Hexagonal FeNiSi from first principles

The starting structure is a calculated one from the Open Quantum Materials Database.

Our DFT code relaxed the cell in PBEsol, with our DFT code's soft PAW datasets, plane waves to 420 eV, Gaussian smearing of 0.1 eV. That geometry also served for mBEEF (VASP). A copy was also relaxed with the hybrid HSE06 (our DFT code) and the machine-learned potential PET-OMat-S.

Computing times, on virtual CPUs of a shared AMD EPYC server
Method | k-points | One run
PBEsol (our DFT code) | 12×12×8 | 80 s on 1 CPU
mBEEF (VASP) | 12×12×8 | not given
r2SCAN (our DFT code) | 12×12×8 | 46 s on 1 CPU
HSE06 (our DFT code) | 10×10×7 | 48 s on 12 CPUs
PET-OMat-S | n/a | under 1 s on 1 CPU
PBEsol+DMFT (w2dynamics) | 16×16×12 | not given
One run is the wall time to compute the 6-atom cell from scratch, at fixed geometry with those k-points, plus any analysis of its bands, orbitals and charges, which differs between methods. DMFT's k-points and times are for primitive cells, which can have fewer atoms, and one run covers its bands and all the iterations of its loop.

HSE06 tends to make a metal's bands too wide and its moments too large, so a GGA is often nearer to measurement. mBEEF is a meta-GGA that was fitted to molecules, solids and adsorption together. The density of states is a broadened average over interpolated bands, and can be 20% or more from the value at the Fermi level itself. Bulk FeNiSi was computed with parallel spins. At its relaxed geometry under PBEsol, one antiparallel start ends within 15 meV per magnetic atom, so the true order is left open.

The crystal is hexagonal, P63/mmc (No. 194), with a = 3.894 Å, c = 4.881 Å. Its sites are Si 2d (2/3, 1/3, 1/4); Fe 2a (0, 0, 0); Ni 2c (1/3, 2/3, 1/4).

Property | PBEsol | HSE06 | PET-OMat-S | mBEEF
Formation energy (eV/atom) | −0.458 | n/a | −0.382 | n/a
Spin moment per atom (μB) | 0.51 | 1.03 | n/a | 0.82
Volume per atom (Å³) | 10.68 | n/a | 11.09 | n/a
Bulk modulus (GPa) | 208 | n/a | 184 | n/a
Density of states at E_F (states/eV per atom) | 1.04 | 0.28 | n/a | 0.76
Shear modulus (GPa) | 63 | n/a | 62 | n/a

It has no band gap in PBEsol, and the states at the Fermi level are mainly Fe d and Ni d. It has none in HSE06 either. The hybrid M06-SX in the program VASP has no result, as it failed a test of convergence. Dynamical mean-field theory (PBEsol+DMFT in w2dynamics; U = 6.6 eV and J = 0.82 eV on Fe d; U = 8.5 eV and J = 0.93 eV on Ni d) describes the paramagnet at 600 K. Such results depend on U and J. The paramagnet is a metal whose quasiparticles are damped, so its mass enhancement is rough. It has a mass enhancement of 2.4 and unscreened d moments of up to 1.1 μB.

A sample of this composition has been made, with a cell that fits Pnma (Landrum et al., 1998).

At 0 K, PBEsol finds it unstable, with imaginary vibration at the zone centre (down to 70i cm⁻¹).